Computed properties of BaCaCu4O6 (Pmm2)

BaCaCu4O6 was modelled from SrCu2O3 (Pmmn) by replacing 50% of the Sr by Ca in an ordered pattern, then replacing Sr by Ba.

Method
The geometry is from r2SCAN (VASP, 520 eV cutoff) under symmetry constraints. Values from PBEsol (Quantum ESPRESSO) and the machine-learned potential MACE-MPA-0 follow a separate relaxation.

Computing times, on virtual CPUs of a shared Intel Xeon server
Method | k-points | One run
r2SCAN (VASP) | 8×3×9 | not given
r2SCAN (GPAW) | 8×3×9 | 5.9 min on 8 CPUs
PBEsol (Quantum ESPRESSO) | 8×3×9 | not given
MACE-MPA-0 | n/a | under 1 s on 1 CPU
PBEsol+DMFT (w2dynamics) | 10×8×4 | not given
One run is the wall time to compute the 12-atom cell from scratch, at fixed geometry with those k-points, plus any analysis of its bands, orbitals and charges, which differs between methods. DMFT's k-points and times are for primitive cells, which can have fewer atoms, and one run covers its bands and all the iterations of its loop.

The density of states is a broadened average over interpolated bands, and can be 20% or more from the value at the Fermi level itself.

Properties
Property | r2SCAN | PBEsol | MACE-MPA-0
Formation energy (eV/atom) | −1.517 | −1.366 | −1.444
Volume per atom (Å³) | 13.64 | 13.45 | 14.21
Bulk modulus (GPa) | n/a | n/a | 69
Density of states within 0.4 eV of E_F (states/eV per atom) | 0.29 | 0.30 | n/a

It has no band gap in r2SCAN, and the states at the Fermi level are mainly Cu d and O p. Dynamical mean-field theory (PBEsol+DMFT in w2dynamics; U = 9.4 eV and J = 0.98 eV on Cu d; a static U of 8 eV on O p) describes the paramagnet at 600 K. Such results depend on U and J, and some true Mott insulators stay metals. The paramagnet is a Fermi liquid. It has a mass enhancement of 1.9 and no large unscreened d moment. These are doubtful, since the loop parted the Cu sites' d counts by 0.6 electrons, which may be an artefact of its fixed density.

Stability
At 0 K, MACE-MPA-0 finds no imaginary vibration in a supercell of 48 atoms.

Structure
The crystal is orthorhombic (Pmm2). Its primitive cell in POSCAR format:
BaCaCu4O6
1.0
4.027 0 0
0 10.77 0
0 0 3.7753
O Cu Ca Ba
6 4 1 1
Direct
0 0.5 0.3655
0.5 0 0.8156
0 0.848 0.5388
0.5 0.6884 0.3985
0 0.152 0.5388
0.5 0.3116 0.3985
0 0.3231 0.4078
0.5 0.1514 0.582
0 0.6769 0.4078
0.5 0.8486 0.582
0 0 0.0716
0.5 0.5 0.8933